Relaxed structures: La2AuZn4Al3

In La2AuZn4Al3, one Al atom in 12 (5-fold site) was replaced by Si, Cd or Sn. All runs used one cell of 40 atoms, in which the atoms and the lattice relaxed.

Si substituting for Al (5-fold site) in La2AuZn4Al3 (P-4m2), 1 in 12, relaxed in r2SCAN:
40
Lattice="0 -8.6667 0 -8.6538 0 0 4.3269 4.3334 -10.6499" pbc="T T T"
Zn -2.158 -4.332 -9.198
Zn 2.158 -4.332 -9.198
Zn -2.158 -0.002 -9.198
Zn 2.158 -0.002 -9.198
La -4.327 2.167 -8.059
La 0 -2.167 -8.007
La -4.327 -2.167 -7.855
La 0 2.167 -7.846
Al -2.165 -4.332 -6.691
Al 2.165 -4.332 -6.691
Al -2.165 -0.001 -6.691
Al 2.165 -0.001 -6.691
Zn -6.351 -6.5 -5.316
Zn -2.303 -6.5 -5.316
Zn -4.327 -4.473 -5.314
Zn 0 -4.216 -5.314
Zn -2.045 -2.167 -5.319
Zn 2.045 -2.167 -5.319
Zn 0 -0.117 -5.314
Zn -4.327 0.14 -5.314
Al 0 -6.5 -4.095
Al -4.327 -2.167 -4.103
Si -4.327 -6.5 -3.794
Al 0 -2.167 -3.784
La -6.466 -4.357 -2.723
La -2.188 -4.357 -2.723
La -6.466 0.024 -2.723
La -2.188 0.024 -2.723
Zn 0 -6.5 -1.613
Zn -4.327 -2.167 -1.629
Zn -4.327 -6.5 -1.321
Zn 0 -2.167 -1.265
Au 0 -8.545 -0.002
Al -6.609 -6.5 -0.003
Al -2.045 -6.5 -0.003
Au 0 -4.455 -0.002
Au -4.327 -4.225 -0.021
Al -6.336 -2.167 -0.001
Al -2.317 -2.167 -0.001
Au -4.327 -0.108 -0.021

Si substituting for Al (5-fold site) in La2AuZn4Al3 (P-4m2), 1 in 12, relaxed in PBEsol:
40
Lattice="0 -8.5764 0 -8.5631 0 0 4.2816 4.2882 -10.5866" pbc="T T T"
Zn -2.135 -4.288 -9.132
Zn 2.135 -4.288 -9.132
Zn -2.135 0 -9.132
Zn 2.135 0 -9.132
La 0 -2.144 -7.969
La -4.282 2.144 -8.018
La -4.282 -2.144 -7.81
La 0 2.144 -7.805
Al -2.142 -4.288 -6.656
Al 2.142 -4.288 -6.656
Al -2.142 0 -6.656
Al 2.142 0 -6.656
Zn -6.272 -6.432 -5.28
Zn -2.291 -6.432 -5.28
Zn -4.282 -4.439 -5.278
Zn 0 -4.159 -5.282
Zn -2.011 -2.144 -5.288
Zn 2.011 -2.144 -5.288
Zn 0 -0.129 -5.282
Zn -4.282 0.151 -5.278
Al 0 -6.432 -4.085
Al -4.282 -2.144 -4.093
Si -4.282 -6.432 -3.747
Al 0 -2.144 -3.736
La -6.396 -4.314 -2.703
La -2.168 -4.314 -2.703
La -6.396 0.026 -2.703
La -2.168 0.026 -2.703
Zn 0 -6.432 -1.624
Zn -4.282 -2.144 -1.638
Zn -4.282 -6.432 -1.316
Zn 0 -2.144 -1.258
Au 0 -8.454 -0.003
Al -6.542 -6.432 -0.003
Al -2.021 -6.432 -0.003
Au 0 -4.411 -0.003
Au -4.282 -4.182 -0.021
Al -6.269 -2.144 -0.003
Al -2.294 -2.144 -0.003
Au -4.282 -0.106 -0.021

Cd substituting for Al (5-fold site) in La2AuZn4Al3 (P-4m2), 1 in 12, relaxed in r2SCAN:
40
Lattice="0 -8.7488 0 -8.7436 0 0 4.3718 4.3744 -10.5912" pbc="T T T"
Au 0 -4.218 -10.583
Al -2.009 -2.187 -10.589
Al 2.009 -2.187 -10.589
Au 0 -0.156 -10.583
Au -4.372 0.16 -10.588
Al -2.377 2.187 -10.59
Al 2.377 2.187 -10.59
Au -4.372 4.214 -10.588
Zn -2.189 -4.373 -9.165
Zn 2.189 -4.373 -9.165
Zn -2.189 -0.002 -9.165
Zn 2.189 -0.002 -9.165
La -4.372 -2.187 -8.066
La 0 2.187 -8.07
La 0 -2.187 -7.795
La -4.372 2.187 -7.781
Al -2.186 -4.375 -6.655
Al 2.186 -4.375 -6.655
Al -2.186 0 -6.655
Al 2.186 0 -6.655
Zn 0 -4.517 -5.285
Zn -4.372 -4.136 -5.338
Zn -6.412 -2.187 -5.287
Zn -2.332 -2.187 -5.287
Zn -4.372 -0.238 -5.338
Zn 0 0.143 -5.285
Zn -1.948 2.187 -5.341
Zn 1.948 2.187 -5.341
Cd -4.372 -6.562 -4.192
Al 0 -2.187 -4.115
Al 0 -6.562 -3.71
Al -4.372 -2.187 -3.705
La -6.57 -4.361 -2.661
La -2.174 -4.361 -2.661
La -6.57 -0.013 -2.661
La -2.174 -0.013 -2.661
Zn -4.372 -6.562 -1.615
Zn 0 -2.187 -1.642
Zn 0 -6.562 -1.187
Zn -4.372 -2.187 -1.182

Cd substituting for Al (5-fold site) in La2AuZn4Al3 (P-4m2), 1 in 12, relaxed in PBEsol:
40
Lattice="0 -8.6596 0 -8.6559 0 0 4.3279 4.3298 -10.5224" pbc="T T T"
Au 0 -4.175 -10.518
Au 0 -0.155 -10.518
Au 4.328 0.157 -10.521
Al -2.351 2.165 -10.521
Al 2.351 2.165 -10.521
Au 4.328 4.172 -10.521
Zn -2.166 -4.328 -9.096
Zn 2.166 -4.328 -9.096
Zn -2.166 -0.002 -9.096
Zn 2.166 -0.002 -9.096
La -4.328 -2.165 -8.019
La 0 2.165 -8.021
La 0 -2.165 -7.75
La -4.328 2.165 -7.734
Al -2.162 -4.328 -6.617
Al 2.162 -4.328 -6.617
Al -2.162 -0.002 -6.617
Al 2.162 -0.002 -6.617
Zn -4.328 -4.088 -5.301
Zn -4.328 -0.241 -5.301
Zn -1.924 2.165 -5.303
Zn 1.924 2.165 -5.303
Zn 0 -4.482 -5.248
Zn -6.338 -2.165 -5.25
Zn -2.318 -2.165 -5.25
Zn 0 0.152 -5.248
Cd -4.328 -6.495 -4.182
Al 0 -2.165 -4.1
Al 0 -6.495 -3.663
Al -4.328 -2.165 -3.659
La -6.502 -4.319 -2.639
La -2.154 -4.319 -2.639
La -6.502 -0.011 -2.639
La -2.154 -0.011 -2.639
Zn -4.328 -6.495 -1.633
Zn 0 -2.165 -1.648
Zn 0 -6.495 -1.176
Zn -4.328 -2.165 -1.172
Al -6.314 -6.495 0
Al -2.342 -6.495 0

Sn substituting for Al (5-fold site) in La2AuZn4Al3 (P-4m2), 1 in 12, relaxed in r2SCAN:
40
Lattice="0 -8.7194 0 -8.7131 0 0 4.3566 4.3597 -10.672" pbc="T T T"
Au 0 -4.27 -10.663
Al -2.07 -2.18 -10.664
Al 2.07 -2.18 -10.664
Au 0 -0.09 -10.663
Al -2.331 2.18 -10.664
Al 2.331 2.18 -10.664
Zn -2.178 -4.359 -9.232
Zn 2.178 -4.359 -9.232
Zn -2.178 -0.001 -9.232
Zn 2.178 -0.001 -9.232
La -4.357 -2.18 -8.072
La 0 2.18 -8.07
La 0 -2.18 -7.882
La -4.357 2.18 -7.854
Al -2.162 -4.342 -6.729
Al 2.162 -4.342 -6.729
Al -2.162 -0.017 -6.729
Al 2.162 -0.017 -6.729
Zn -4.357 -4.147 -5.406
Zn -4.357 -0.212 -5.406
Zn -1.966 2.18 -5.408
Zn 1.966 2.18 -5.408
Zn 0 -4.463 -5.318
Zn -6.43 -2.18 -5.32
Zn -2.283 -2.18 -5.32
Zn 0 0.104 -5.318
Sn -4.357 -6.54 -4.112
Al 0 -2.18 -4.091
Al 0 -6.54 -3.787
Al -4.357 -2.18 -3.782
La -6.545 -4.349 -2.689
La -2.168 -4.349 -2.689
La -6.545 -0.01 -2.689
La -2.168 -0.01 -2.689
Zn 0 -2.18 -1.606
Zn -4.357 -6.54 -1.505
Zn 0 -6.54 -1.27
Zn -4.357 -2.18 -1.265
Au 0 -4.239 0
Au 0 -0.121 0

Sn substituting for Al (5-fold site) in La2AuZn4Al3 (P-4m2), 1 in 12, relaxed in PBEsol:
40
Lattice="0 -8.6258 0 -8.6182 0 0 4.3091 4.3129 -10.6135" pbc="T T T"
Au 0 -4.216 -10.607
Al -2.038 -2.156 -10.606
Al 2.038 -2.156 -10.606
Au 0 -0.097 -10.607
Al -2.306 2.156 -10.607
Al 2.306 2.156 -10.607
Zn -2.155 -4.312 -9.169
Zn 2.155 -4.312 -9.169
Zn -2.155 0 -9.169
Zn 2.155 0 -9.169
La -4.309 -2.156 -8.034
La 0 2.156 -8.036
La 0 -2.156 -7.847
La -4.309 2.156 -7.821
Al -2.138 -4.295 -6.697
Al 2.138 -4.295 -6.697
Al -2.138 -0.018 -6.697
Al 2.138 -0.018 -6.697
Zn -4.309 -4.09 -5.375
Zn -4.309 -0.223 -5.375
Zn -1.931 2.156 -5.377
Zn 1.931 2.156 -5.377
Zn 0 -4.427 -5.286
Zn -6.349 -2.156 -5.288
Zn -2.269 -2.156 -5.288
Zn 0 0.114 -5.286
Sn -4.309 -6.469 -4.111
Al 0 -2.156 -4.078
Al 0 -6.469 -3.739
Al -4.309 -2.156 -3.738
La -6.472 -4.304 -2.668
La -2.146 -4.304 -2.668
La -6.472 -0.009 -2.668
La -2.146 -0.009 -2.668
Zn 0 -2.156 -1.616
Zn -4.309 -6.469 -1.531
Zn 0 -6.469 -1.259
Zn -4.309 -2.156 -1.257
Au 0 -4.192 0
Au 0 -0.121 0
